Relaxed structures: CuInO2

In CuInO2, one O atom in 14 was replaced by As or Br. All runs used one cell of 28 atoms, in which the atoms and the lattice relaxed.

As substituting for O in CuInO2 (R-3m), 1 in 14, spin-polarized, relaxed in r2SCAN (VASP):
{"group": "R3", "cell": {"a": 8.884, "c": 17.795}, "sites": [["As", "3a", 0, 0, 0.9083], ["Cu", "3a", 0, 0, 0.0259], ["Cu", "9b", 0.0555, 0.2519, 0.6625], ["Cu", "9b", 0.1406, 0.7183, 0.999], ["In", "3a", 0, 0, 0.4975], ["In", "9b", 0.0426, 0.2393, 0.1743], ["In", "9b", 0.133, 0.7166, 0.4884], ["O", "3a", 0, 0, 0.1258], ["O", "9b", 0.0466, 0.2316, 0.5585], ["O", "9b", 0.0522, 0.2514, 0.766], ["O", "9b", 0.1346, 0.7081, 0.8957], ["O", "9b", 0.1497, 0.7232, 0.103]]}

As substituting for O in CuInO2 (R-3m), 1 in 14, spin-polarized, relaxed in PBEsol (Quantum ESPRESSO):
{"group": "R3", "cell": {"a": 8.831, "c": 17.698}, "sites": [["As", "3a", 0, 0, 0.0922], ["Cu", "3a", 0, 0, 0.9735], ["Cu", "9b", 0.0557, 0.8066, 0.6674], ["Cu", "9b", 0.136, 0.4102, 0.0044], ["In", "3a", 0, 0, 0.5022], ["In", "9b", 0.0499, 0.7995, 0.1802], ["In", "9b", 0.1363, 0.4273, 0.491], ["O", "3a", 0, 0, 0.8732], ["O", "9b", 0.0423, 0.7999, 0.7704], ["O", "9b", 0.059, 0.818, 0.5636], ["O", "9b", 0.1333, 0.4139, 0.9012], ["O", "9b", 0.1493, 0.4335, 0.1081]]}

Br substituting for O in CuInO2 (R-3m), 1 in 14, relaxed in r2SCAN (VASP):
{"group": "R3", "cell": {"a": 8.907, "c": 17.8}, "sites": [["Br", "3a", 0, 0, 0.0895], ["Cu", "3a", 0, 0, 0.97], ["Cu", "9b", 0.0601, 0.8086, 0.6688], ["Cu", "9b", 0.1516, 0.4276, 0.0029], ["In", "3a", 0, 0, 0.5012], ["In", "9b", 0.052, 0.7915, 0.1852], ["In", "9b", 0.1334, 0.426, 0.4897], ["O", "3a", 0, 0, 0.8707], ["O", "9b", 0.0444, 0.7938, 0.7723], ["O", "9b", 0.0716, 0.8301, 0.5649], ["O", "9b", 0.1443, 0.4288, 0.8976], ["O", "9b", 0.1521, 0.4274, 0.108]]}

Br substituting for O in CuInO2 (R-3m), 1 in 14, relaxed in PBEsol (Quantum ESPRESSO):
{"group": "R3", "cell": {"a": 8.857, "c": 17.684}, "sites": [["Br", "3a", 0, 0, 0.0902], ["Cu", "3a", 0, 0, 0.9701], ["Cu", "9b", 0.0618, 0.808, 0.6687], ["Cu", "9b", 0.1498, 0.4242, 0.0029], ["In", "3a", 0, 0, 0.5008], ["In", "9b", 0.0519, 0.7916, 0.1862], ["In", "9b", 0.1334, 0.4261, 0.489], ["O", "3a", 0, 0, 0.8704], ["O", "9b", 0.0446, 0.7931, 0.7721], ["O", "9b", 0.0727, 0.8309, 0.565], ["O", "9b", 0.1433, 0.4275, 0.8981], ["O", "9b", 0.1523, 0.4266, 0.1077]]}
